Crystal record: Rb2CuVO4 (Cmc21)

The starting structure is that of Rb2LiVO4 (Cmc21), with Li replaced by Cu.

VASP relaxed the atoms and the lattice in PBE+U, with PBE PAW potentials (O, V_pv, Cu, Rb_sv), a 520 eV cutoff, Gaussian smearing of 0.05 eV, U = 3.25 eV on V d and 4×4×3 k-points along the computed cell's own vectors. r2SCAN was run once at that geometry, with no U, from the same starting spins. The spins are collinear and spin–orbit coupling is left out, so no moment has an orbital part. An atom's moment is the part within a sphere round it, so the atoms' moments needn't add up to the cell's.

Computing times, on virtual CPUs of a shared server
Method | k-points | Work | Runs | Total CPU time
PBE+U (VASP) | 4×4×3 | 1 cell of 16 atoms, relaxed | 4 | 52 min
r2SCAN (VASP) | 4×4×3 | 1 cell of 16 atoms, fixed geometry | 1 | 37 min
A total includes any relaxation, mostly from another method's geometry, and further runs for band edges, spin states, other properties or references, whose cells and meshes can differ.

The PBE+U formation energy is against the pure elements, each relaxed by the same method but with no U on V. It includes the fitted corrections of Wang et al. (2021) that the Materials Project uses: −0.687 eV for each O and −1.700 eV for each V. In a test on known compounds, such values lay typically 0.05 eV per atom from measured enthalpies, and over 0.18 in one case of ten. It doesn't show whether the crystal is stable against other compounds.

The crystal is orthorhombic, Cmc21 (No. 36), with a = 5.998 Å, b = 12.172 Å, c = 8.068 Å. These and the sites are of the conventional cell, and the computed one has 16 atoms.

Element | Site | Position | Spin moment in PBE+U (μB) | Spin moment in r2SCAN (μB)
O | 8b | 0.2627, 0.1450, 0.2139 | 0.00 | 0.00
O | 4a | 0, 0.3696, 0.4075 | 0.00 | 0.00
O | 4a | 0, 0.1630, 0.5893 | 0.00 | 0.00
V | 4a | 0, 0.6916, 0.1082 | 0.00 | 0.00
Cu | 4a | 0, 0.2071, 0.3307 | 0.00 | 0.00
Rb | 4a | 0, 0.3988, 0.0451 | 0.00 | 0.00
Rb | 4a | 0, 0.0644, 0.9127 | 0.00 | 0.00

Property | Method and value
Net spin moment of the 16-atom cell | PBE+U gives 0.00 μB, r2SCAN gives 0.01 μB
Formation energy | PBE+U gives −1.988 eV/atom
Volume | PBE+U gives 18.41 Å³ per atom

In PBE+U the state given has no atom with a moment of 0.1 μB or more, and a gap at the computed k-points. Its spins started with sizes of 3 μB on V and 1 μB on Cu. The crystal was first relaxed from a start with parallel spins, and one other pattern of signs was then tried at that geometry. That ended with much the same moments as the first. An order that wasn't tried may lie lower. The relaxation kept the symmetry of the atoms and their starting spins. Any distortions of under 0.02 Å were then averaged out.